Computed properties of AgAuAl (R3m)

AgAuAl was modelled from AgCuIn (R3m; itself made from Ag by substitution) by replacing In by Al, then replacing Cu by Au.

Method
The geometry is from PBE (GPAW, 650 eV cutoff) under symmetry constraints. Values from the machine-learned potential SevenNet-l3i5 and PBEsol (VASP) follow a separate relaxation.

Computing times, on virtual CPUs of a shared server
Method | k-points | One run
PBE (GPAW) | 16×16×16 | 5.7 min on 8 CPUs
PBEsol (VASP) | 16×16×16 | not given
r2SCAN (VASP) | 16×16×16 | not given
SevenNet-l3i5 | n/a | under 1 s on 1 CPU
One run is the wall time to compute the 3-atom cell from scratch, at fixed geometry with those k-points, plus any analysis of its bands, orbitals and charges, which differs between methods.

The density of states is a broadened average over interpolated bands, and can be 20% or more from the value at the Fermi level itself. The Fermi velocity is from interpolated bands, which at times puts it 10 to 20% too low.

Structure
{"space_group": "R3m (No. 160, hexagonal axes)", "abc_angstrom": [3.039, 3.039, 19.542], "angles": [90, 90, 120], "sites": [["Au", "3a", 0, 0, 0.7846], ["Ag", "3a", 0, 0, 0.9947], ["Al", "3a", 0, 0, 0.2206]]}

Properties
Property | PBE | SevenNet-l3i5 | PBEsol
Formation energy (eV/atom) | −0.149 | −0.165 | −0.166
Volume per atom (Å³) | 17.36 | 17.29 | 16.40
Bulk modulus (GPa) | n/a | 103 | n/a
Density of states at E_F (states/eV per atom) | 0.29 | n/a | 0.27
Mean Fermi velocity (10⁵ m/s) | 9.7 | n/a | 9.8

It has no band gap in PBE.

Stability
At 0 K, SevenNet-l3i5 finds no imaginary vibration in a supercell of 12 atoms.